Relaxed structures: TiNbO4

Films of TiNbO4 with (100) faces were cut to different thicknesses. Each has the bulk's composition, and bare surfaces. The in-plane lattice was held at the bulk's, and all atoms relaxed.

The (100) surface of TiNbO4 (I-4m2), 3.9 Å film, spin-polarized, relaxed in PBEsol (VASP):
12
Lattice="9.5798 0 0 0 3.9005 0 0 0 14.9509" pbc="T T F"
O 0.55 0 6.317
O 2.735 1.95 6.448
O 4.456 0 6.504
O 6.632 1.95 6.475
Ti 2.458 0 6.798
Nb 4.724 1.95 6.929
Nb 9.514 0 8.021
Ti 7.248 1.95 8.153
O 9.246 1.95 8.447
O 1.842 0 8.476
O 7.525 0 8.503
O 5.34 1.95 8.634

The (100) surface of TiNbO4 (I-4m2), 7.8 Å film, spin-polarized, relaxed in PBEsol (VASP):
24
Lattice="9.5798 0 0 0 3.9005 0 0 0 18.8528" pbc="T T F"
O 2.742 1.95 6.329
O 4.471 0 6.37
O 0.58 0 6.466
O 6.633 1.95 6.577
Ti 2.481 0 6.765
Nb 4.724 1.95 6.813
Nb 9.466 0 8.167
Ti 7.293 1.95 8.294
O 7.466 0 8.427
O 9.273 1.95 8.438
O 2.079 0 8.505
O 5.061 1.95 8.602
O 0.271 0 10.251
O 6.869 1.95 10.348
O 4.483 0 10.415
O 2.676 1.95 10.425
Ti 2.503 0 10.559
Nb 4.676 1.95 10.686
Nb 9.514 0 12.04
Ti 7.27 1.95 12.087
O 1.843 0 12.276
O 5.37 1.95 12.387
O 7.532 0 12.524
O 9.26 1.95 12.483
